Relaxed structures: Hf3TiSe5Te3

The amount of Sb in Hf3TiSe5Te3 was varied, by putting it in place of one Se atom (site 5 of 5) in cells of 48 and 12 atoms. In each cell the atoms and the lattice relaxed.

Hf3TiSe5Te3 (P3m1), relaxed in r2SCAN+D3(BJ):
{"group": "P3m1", "cell": {"a": 3.771, "c": 25.669}, "sites": [["Hf", "1a", 0, 0, 0.0059], ["Hf", "1a", 0, 0, 0.2473], ["Hf", "1a", 0, 0, 0.7491], ["Se", "1b", "1/3", "2/3", 0.1869], ["Se", "1b", "1/3", "2/3", 0.9454], ["Se", "1c", "2/3", "1/3", 0.0662], ["Se", "1c", "2/3", "1/3", 0.3077], ["Se", "1c", "2/3", "1/3", 0.5556], ["Te", "1b", "1/3", "2/3", 0.4343], ["Te", "1b", "1/3", "2/3", 0.6776], ["Te", "1c", "2/3", "1/3", 0.8207], ["Ti", "1a", 0, 0, 0.5033]]}

Hf3TiSe5Te3 (P3m1), relaxed in rVV10:
{"group": "P3m1", "cell": {"a": 3.816, "c": 25.678}, "sites": [["Hf", "1a", 0, 0, 0.0063], ["Hf", "1a", 0, 0, 0.2469], ["Hf", "1a", 0, 0, 0.7496], ["Se", "1b", "1/3", "2/3", 0.1854], ["Se", "1b", "1/3", "2/3", 0.9446], ["Se", "1c", "2/3", "1/3", 0.0677], ["Se", "1c", "2/3", "1/3", 0.3085], ["Se", "1c", "2/3", "1/3", 0.5561], ["Te", "1b", "1/3", "2/3", 0.4327], ["Te", "1b", "1/3", "2/3", 0.6769], ["Te", "1c", "2/3", "1/3", 0.8223], ["Ti", "1a", 0, 0, 0.5031]]}

Hf3TiSe5Te3 (P3m1), relaxed in HSE06+D3(BJ):
{"group": "P3m1", "cell": {"a": 3.706, "c": 24.619}, "sites": [["Hf", "1a", 0, 0, 0.0055], ["Hf", "1a", 0, 0, 0.2482], ["Hf", "1a", 0, 0, 0.7488], ["Se", "1b", "1/3", "2/3", 0.1845], ["Se", "1b", "1/3", "2/3", 0.9416], ["Se", "1c", "2/3", "1/3", 0.0692], ["Se", "1c", "2/3", "1/3", 0.3122], ["Se", "1c", "2/3", "1/3", 0.558], ["Te", "1b", "1/3", "2/3", 0.4317], ["Te", "1b", "1/3", "2/3", 0.6738], ["Te", "1c", "2/3", "1/3", 0.8238], ["Ti", "1a", 0, 0, 0.5028]]}

Sb substituting for Se (site 5 of 5) in Hf3TiSe5Te3 (P3m1), 5% Sb, relaxed in r2SCAN+D3(BJ):
{"group": "P3m1", "cell": {"a": 7.542, "c": 25.698}, "sites": [["Hf", "1b", "1/3", "2/3", 0.0052], ["Hf", "1b", "1/3", "2/3", 0.2487], ["Hf", "1b", "1/3", "2/3", 0.7488], ["Hf", "3d", "1/3", "1/6", 0.7488], ["Hf", "3d", 0.3337, 0.1669, 0.0046], ["Hf", "3d", 0.3345, 0.1672, 0.2503], ["Sb", "1a", 0, 0, 0.1769], ["Se", "1a", 0, 0, 0.9443], ["Se", "1c", "2/3", "1/3", 0.065], ["Se", "1c", "2/3", "1/3", 0.3105], ["Se", "1c", "2/3", "1/3", 0.5557], ["Se", "3d", 0.0004, 0.5002, 0.9441], ["Se", "3d", 0.0007, 0.5004, 0.1889], ["Se", "3d", 0.1663, 0.3326, 0.0648], ["Se", "3d", 0.1667, 0.3333, 0.5558], ["Se", "3d", 0.1673, 0.3346, 0.31], ["Te", "1a", 0, 0, 0.4346], ["Te", "1a", 0, 0, 0.6773], ["Te", "1c", "2/3", "1/3", 0.8203], ["Te", "3d", 0, 0.5, 0.6774], ["Te", "3d", 0.0001, 0.5001, 0.4347], ["Te", "3d", 0.1667, 0.3333, 0.8203], ["Ti", "1b", "1/3", "2/3", 0.5035], ["Ti", "3d", 0.3332, 0.1666, 0.5035]]}

Sb substituting for Se (site 5 of 5) in Hf3TiSe5Te3 (P3m1), 5% Sb, relaxed in rVV10:
{"group": "P3m1", "cell": {"a": 7.635, "c": 25.678}, "sites": [["Hf", "1b", "1/3", "2/3", 0.0057], ["Hf", "1b", "1/3", "2/3", 0.2484], ["Hf", "1b", "1/3", "2/3", 0.7491], ["Hf", "3d", 0.3333, 0.1667, 0.7491], ["Hf", "3d", 0.3339, 0.167, 0.0048], ["Hf", "3d", 0.3348, 0.1674, 0.2503], ["Sb", "1a", 0, 0, 0.1758], ["Se", "1a", 0, 0, 0.9434], ["Se", "1c", "2/3", "1/3", 0.0666], ["Se", "1c", "2/3", "1/3", 0.3118], ["Se", "1c", "2/3", "1/3", 0.5561], ["Se", "3d", 0.0005, 0.5003, 0.1876], ["Se", "3d", 0.0008, 0.5004, 0.9433], ["Se", "3d", 0.1661, 0.3321, 0.0664], ["Se", "3d", 0.1667, 0.3334, 0.5562], ["Se", "3d", 0.1672, 0.3344, 0.3111], ["Te", "1a", 0, 0, 0.4329], ["Te", "1a", 0, 0, 0.6764], ["Te", "1c", "2/3", "1/3", 0.8218], ["Te", "3d", 0.0001, 0.5001, 0.4329], ["Te", "3d", 0.1667, 0.3334, 0.8218], ["Te", "3d", 0.5, 0, 0.6764], ["Ti", "1b", "1/3", "2/3", 0.503], ["Ti", "3d", 0.3331, 0.1666, 0.5031]]}

Sb substituting for Se (site 5 of 5) in Hf3TiSe5Te3 (P3m1), 5% Sb, relaxed in HSE06+D3(BJ):
{"group": "P3m1", "cell": {"a": 7.412, "c": 24.592}, "sites": [["Hf", "1b", "1/3", "2/3", 0.0055], ["Hf", "1b", "1/3", "2/3", 0.2493], ["Hf", "1b", "1/3", "2/3", 0.7485], ["Hf", "3d", 0.3333, 0.1667, 0.7485], ["Hf", "3d", 0.3338, 0.1669, 0.0046], ["Hf", "3d", 0.3344, 0.1672, 0.2509], ["Sb", "1a", 0, 0, 0.1745], ["Se", "1a", 0, 0, 0.9407], ["Se", "1c", "2/3", "1/3", 0.0685], ["Se", "1c", "2/3", "1/3", 0.3148], ["Se", "1c", "2/3", "1/3", 0.5579], ["Se", "3d", 0.0004, 0.5002, 0.1861], ["Se", "3d", 0.0009, 0.5005, 0.9407], ["Se", "3d", 0.1658, 0.3317, 0.0685], ["Se", "3d", 0.1667, 0.3334, 0.558], ["Se", "3d", 0.1675, 0.335, 0.3144], ["Te", "1a", 0, 0, 0.4316], ["Te", "1a", 0, 0, 0.6734], ["Te", "1c", "2/3", "1/3", 0.8236], ["Te", "3d", 0.0002, 0.5001, 0.4316], ["Te", "3d", 0.1667, 0.3333, 0.8235], ["Te", "3d", 0.5, 0, 0.6734], ["Ti", "1b", "1/3", "2/3", 0.5026], ["Ti", "3d", 0.3332, 0.1666, 0.5027]]}

Sb substituting for Se (site 5 of 5) in Hf3TiSe5Te3 (P3m1), 20% Sb, relaxed in r2SCAN+D3(BJ):
12
Lattice="1.8698 -3.2386 0 -3.7396 0 0 0 0 -26.3537" pbc="T T T"
Hf 0 0 -26.31
Se -1.87 -1.08 -24.74
Te 0 -2.159 -21.551
Hf 0 0 -19.703
Te -1.87 -1.08 -17.854
Se 0 -2.159 -14.727
Ti 0 0 -13.37
Te -1.87 -1.08 -11.589
Se 0 -2.159 -8.354
Hf 0 0 -6.843
Sb -1.87 -1.08 -4.744
Se 0 -2.159 -1.515

Sb substituting for Se (site 5 of 5) in Hf3TiSe5Te3 (P3m1), 20% Sb, relaxed in rVV10:
12
Lattice="1.8918 -3.2767 0 -3.7836 0 0 0 0 -26.4259" pbc="T T T"
Hf 0 0 -26.381
Se -1.892 -1.092 -24.781
Te 0 -2.184 -21.647
Hf 0 0 -19.767
Te -1.892 -1.092 -17.885
Se 0 -2.184 -14.783
Ti 0 0 -13.405
Te -1.892 -1.092 -11.588
Se 0 -2.184 -8.402
Hf 0 0 -6.862
Sb -1.892 -1.092 -4.72
Se 0 -2.184 -1.548

Sb substituting for Se (site 5 of 5) in Hf3TiSe5Te3 (P3m1), 20% Sb, relaxed in HSE06+D3(BJ):
12
Lattice="1.8328 -3.1745 0 -3.6656 0 0 0 0 -25.2373" pbc="T T T"
Hf 0 0 -25.204
Se -1.833 -1.058 -23.612
Te 0 -2.116 -20.73
Hf 0 0 -18.869
Te -1.833 -1.058 -17.006
Se 0 -2.116 -14.163
Ti 0 0 -12.786
Te -1.833 -1.058 -11.022
Se 0 -2.116 -8.097
Hf 0 0 -6.552
Sb -1.833 -1.058 -4.445
Se 0 -2.116 -1.557
